Relaxed structures: Cd3Zn2S2Se3

In Cd3Zn2S2Se3, one Se atom in 9 (next to 1 Cd and 3 Zn) was replaced by As or I. All runs used one cell of 30 atoms, in which the atoms and the lattice relaxed.

Cd3Zn2S2Se3 (Cm), relaxed in r2SCAN:
{"group": "Cm", "cell": {"a": 7.126, "b": 4.114, "c": 17.18, "beta": 97.97}, "sites": [["Cd", "2a", 0.0025, 0, 0.0076], ["Cd", "2a", 0.2002, 0, 0.6008], ["Cd", "2a", 0.2944, 0.5, 0.3829], ["S", "2a", 0.2446, 0.5, 0.234], ["S", "2a", 0.3533, 0, 0.0597], ["Se", "2a", 0.0545, 0.5, 0.6635], ["Se", "2a", 0.149, 0, 0.4464], ["Se", "2a", 0.4506, 0.5, 0.852], ["Zn", "2a", 0.1022, 0.5, 0.807], ["Zn", "2a", 0.3987, 0, 0.1962]]}

Cd3Zn2S2Se3 (Cm), relaxed in PBEsol:
{"group": "Cm", "cell": {"a": 7.073, "b": 4.084, "c": 17.035, "beta": 97.98}, "sites": [["Cd", "2a", 0.0026, 0, 0.0079], ["Cd", "2a", 0.2001, 0, 0.6005], ["Cd", "2a", 0.2943, 0.5, 0.3827], ["S", "2a", 0.2445, 0.5, 0.2338], ["S", "2a", 0.3532, 0, 0.0595], ["Se", "2a", 0.0544, 0.5, 0.6633], ["Se", "2a", 0.1489, 0, 0.4461], ["Se", "2a", 0.4507, 0.5, 0.8522], ["Zn", "2a", 0.1023, 0.5, 0.8072], ["Zn", "2a", 0.3988, 0, 0.1966]]}

Cd3Zn2S2Se3 (Cm), relaxed in r2SCAN+D3(BJ):
{"group": "Cm", "cell": {"a": 7.083, "b": 4.089, "c": 17.104, "beta": 97.96}, "sites": [["Cd", "2a", 0.0025, 0, 0.0075], ["Cd", "2a", 0.2001, 0, 0.6006], ["Cd", "2a", 0.2943, 0.5, 0.3825], ["S", "2a", 0.2445, 0.5, 0.2337], ["S", "2a", 0.3533, 0, 0.0598], ["Se", "2a", 0.0546, 0.5, 0.6638], ["Se", "2a", 0.149, 0, 0.4464], ["Se", "2a", 0.4507, 0.5, 0.8521], ["Zn", "2a", 0.1023, 0.5, 0.8072], ["Zn", "2a", 0.3987, 0, 0.1964]]}

As substituting for Se (next to 1 Cd and 3 Zn) in Cd3Zn2S2Se3 (Cm), 1 in 9, spin-polarized, relaxed in r2SCAN:
30
Lattice="6.1653 3.56 -0.0034 -6.1648 3.5592 0.0068 -2.069 1.1945 17.0137" pbc="T T T"
Se 2.053 3.562 2.532
Se -0.002 7.12 2.536
As -2.059 3.562 2.552
Zn -4.068 2.4 3.24
Zn -0.041 2.397 3.228
Zn -2.057 5.883 3.24
Se 0.007 2.369 5.708
Se 2.031 5.928 5.716
Se -2.062 5.956 5.719
Cd -2.061 1.215 6.788
Cd -4.097 4.739 6.79
Cd -0.027 4.737 6.788
Se -2.067 1.196 9.417
Se -4.119 4.751 9.42
Se -0.014 4.752 9.417
Cd -6.176 3.566 10.508
Cd -2.065 3.565 10.514
Cd 2.044 3.566 10.501
S -6.175 3.566 13.036
S -2.066 3.566 13.038
S 2.045 3.566 13.029
Zn -4.121 2.379 13.69
Zn -0.007 2.377 13.688
Zn -2.066 5.939 13.69
S -4.121 2.381 16.002
S -0.007 2.377 16.001
S -2.067 5.938 16.002
Cd -2.065 1.192 16.897
Cd -0.01 4.752 16.897
Cd -4.117 4.75 16.956

As substituting for Se (next to 1 Cd and 3 Zn) in Cd3Zn2S2Se3 (Cm), 1 in 9, spin-polarized, relaxed in PBEsol:
30
Lattice="6.1164 3.5322 -0.0033 -6.1156 3.5309 0.0067 -2.0523 1.1849 16.8793" pbc="T T T"
Se -6.117 3.531 2.516
As -2.041 3.533 2.522
Se 2.038 3.533 2.509
Zn -4.036 2.378 3.212
Zn -0.039 2.377 3.202
Zn -2.039 5.838 3.212
Se 0.01 2.348 5.667
Se -2.046 5.912 5.676
Se 2.013 5.88 5.672
Cd -2.044 1.208 6.74
Cd -4.061 4.699 6.743
Cd -0.029 4.698 6.74
Se -2.05 1.187 9.345
Se -4.085 4.713 9.348
Se -0.014 4.714 9.345
Cd -6.126 3.537 10.43
Cd -2.048 3.537 10.438
Cd 2.029 3.537 10.423
S -6.125 3.538 12.933
S -2.05 3.538 12.937
S 2.028 3.536 12.926
Zn -0.007 2.358 13.573
Zn -2.049 5.893 13.575
Zn 2.028 5.892 13.572
S -4.089 2.364 15.876
S -0.008 2.359 15.875
S -2.052 5.891 15.876
Cd -2.05 1.183 16.758
Cd -4.085 4.713 16.822
Cd -0.011 4.715 16.758

As substituting for Se (next to 1 Cd and 3 Zn) in Cd3Zn2S2Se3 (Cm), 1 in 9, spin-polarized, relaxed in r2SCAN+D3(BJ):
30
Lattice="6.1281 3.5386 -0.0027 -6.1277 3.5378 0.0054 -2.0537 1.1857 16.9337" pbc="T T T"
Se -6.13 3.538 2.526
As -2.045 3.54 2.54
Se 2.041 3.54 2.521
Zn -4.044 2.384 3.219
Zn -0.041 2.382 3.211
Zn -2.044 5.849 3.219
Se 0.01 2.353 5.677
Se -2.049 5.92 5.686
Se 2.019 5.891 5.683
Cd -2.047 1.208 6.758
Cd -4.07 4.709 6.76
Cd -0.027 4.707 6.758
Se -2.052 1.187 9.37
Se -4.092 4.721 9.373
Se -0.011 4.722 9.37
Cd -6.136 3.543 10.463
Cd -2.05 3.543 10.47
Cd 2.034 3.544 10.458
S -6.136 3.543 12.977
S -2.051 3.543 12.98
S 2.035 3.543 12.972
Zn -4.094 2.364 13.622
Zn -0.004 2.361 13.621
Zn -2.052 5.902 13.622
S -4.094 2.366 15.926
S -0.005 2.362 15.925
S -2.053 5.901 15.926
Cd -2.05 1.184 16.821
Cd -0.008 4.722 16.821
Cd -4.09 4.72 16.878

I substituting for Se (next to 1 Cd and 3 Zn) in Cd3Zn2S2Se3 (Cm), 1 in 9, relaxed in r2SCAN:
30
Lattice="6.2517 3.6044 0.0031 -6.2561 3.612 -0.0063 -2.0724 1.1965 17.1697" pbc="T T T"
I -2.08 3.606 2.501
Se 2.09 3.604 2.51
Se 0.002 7.211 2.507
Zn 0.282 2.242 3.463
Zn 1.805 5.847 3.467
Zn -2.083 6.336 3.464
Se -4.158 2.408 5.842
Se -0.006 2.408 5.843
Se -2.082 6.004 5.842
Cd -4.189 4.823 6.919
Cd 0.017 4.819 6.931
Cd 4.169 4.786 6.934
Se -4.165 4.809 9.539
Se -2.08 1.202 9.551
Se 0.001 4.807 9.551
Cd -6.25 3.612 10.602
Cd -2.086 3.609 10.608
Cd 2.086 3.601 10.608
S -6.235 3.609 13.143
S -2.083 3.607 13.148
S 2.096 3.59 13.149
Zn -0.011 2.411 13.721
Zn -2.054 6.021 13.72
Zn 2.093 5.979 13.723
S -0.018 2.415 16.098
S -2.048 6.026 16.096
S 2.092 5.972 16.099
Cd -4.162 4.807 16.645
Cd -2.076 1.199 16.955
Cd 0.006 4.805 16.955

I substituting for Se (next to 1 Cd and 3 Zn) in Cd3Zn2S2Se3 (Cm), 1 in 9, relaxed in PBEsol:
30
Lattice="6.2008 3.575 0.0027 -6.2051 3.5825 -0.0053 -2.0574 1.1878 17.021" pbc="T T T"
I -2.065 3.577 2.489
Se 2.072 3.575 2.479
Se 0.001 7.153 2.476
Zn 0.262 2.234 3.425
Zn 1.808 5.81 3.428
Zn -2.067 6.264 3.425
Se -4.121 2.392 5.799
Se -0.012 2.392 5.799
Se -2.066 5.95 5.799
Cd 4.134 4.742 6.875
Cd -4.16 4.787 6.861
Cd 0.021 4.783 6.872
Se -2.064 1.193 9.47
Se -4.132 4.771 9.459
Se 0.001 4.768 9.47
Cd -6.2 3.583 10.512
Cd -2.07 3.58 10.517
Cd 2.068 3.573 10.518
S -6.186 3.579 13.03
S -2.066 3.578 13.034
S 2.078 3.563 13.036
Zn -0.008 2.39 13.597
Zn 2.075 5.936 13.598
Zn -2.042 5.97 13.596
S -0.018 2.396 15.96
S 2.073 5.926 15.961
S -2.034 5.976 15.958
Cd -4.13 4.769 16.525
Cd -2.06 1.19 16.806
Cd 0.005 4.767 16.806

I substituting for Se (next to 1 Cd and 3 Zn) in Cd3Zn2S2Se3 (Cm), 1 in 9, relaxed in r2SCAN+D3(BJ):
30
Lattice="6.2133 3.5872 0.0013 -6.2134 3.5873 -0.0025 -2.066 1.1928 17.0882" pbc="T T T"
Se -6.211 3.585 2.489
I -2.069 3.586 2.487
Se 2.074 3.586 2.491
Zn 0.273 2.234 3.442
Zn 1.803 5.82 3.443
Zn -2.068 6.291 3.441
Se -4.13 2.395 5.81
Se -0.012 2.398 5.811
Se -2.068 5.967 5.81
Cd -4.162 4.795 6.89
Cd 0.022 4.794 6.902
Cd 4.143 4.758 6.903
Se -2.07 1.197 9.507
Se -4.14 4.782 9.495
Se 0 4.782 9.507
Cd -6.209 3.589 10.563
Cd -2.073 3.589 10.566
Cd 2.072 3.583 10.565
S -6.199 3.589 13.091
S -2.075 3.59 13.093
S 2.077 3.574 13.093
Zn -0.015 2.4 13.654
Zn -2.045 5.988 13.654
Zn 2.076 5.951 13.655
S -0.025 2.406 16.021
S 2.075 5.941 16.022
S -2.036 5.994 16.021
Cd -4.137 4.78 16.574
Cd -2.066 1.194 16.878
Cd 0.004 4.78 16.878
